Relaxed structures: GeO2

One point defect at a time was put into GeO2: O vacancy; Ge vacancy; H interstitial. The perfect cell has 24 atoms. Its lattice was held, and the atoms relaxed.

A neutral H interstitial in GeO2 (P42/mnm), 24-atom cell, relaxed in r2SCAN (VASP):
25
Lattice="-4.414 4.414 0 -4.414 -4.414 0 4.414 0 5.7563" pbc="T T T"
Ge -2.281 -2.129 1.382
O -3.605 -0.809 1.382
O -0.782 0.926 1.382
O -5.199 1.061 1.382
Ge -2.071 2.22 1.382
H -4.282 2.64 1.382
O -3.669 3.423 1.382
O -3.051 -3.059 2.81
O -1.398 -1.23 2.819
Ge -4.409 0.091 2.812
O -3.009 1.384 2.813
O -1.38 3.196 2.805
Ge -0.042 0.103 2.892
O -0.844 -3.421 4.228
O -3.597 -0.819 4.247
Ge -2.224 -2.119 4.259
O 0.817 -0.819 4.272
O -0.844 0.993 4.291
Ge -2.224 2.295 4.26
Ge -0.042 -4.311 5.627
O -1.38 -1.218 5.714
O 3.016 -1.23 5.701
Ge 0.005 0.091 5.708
O -3.051 1.355 5.709
O 1.405 1.384 5.706
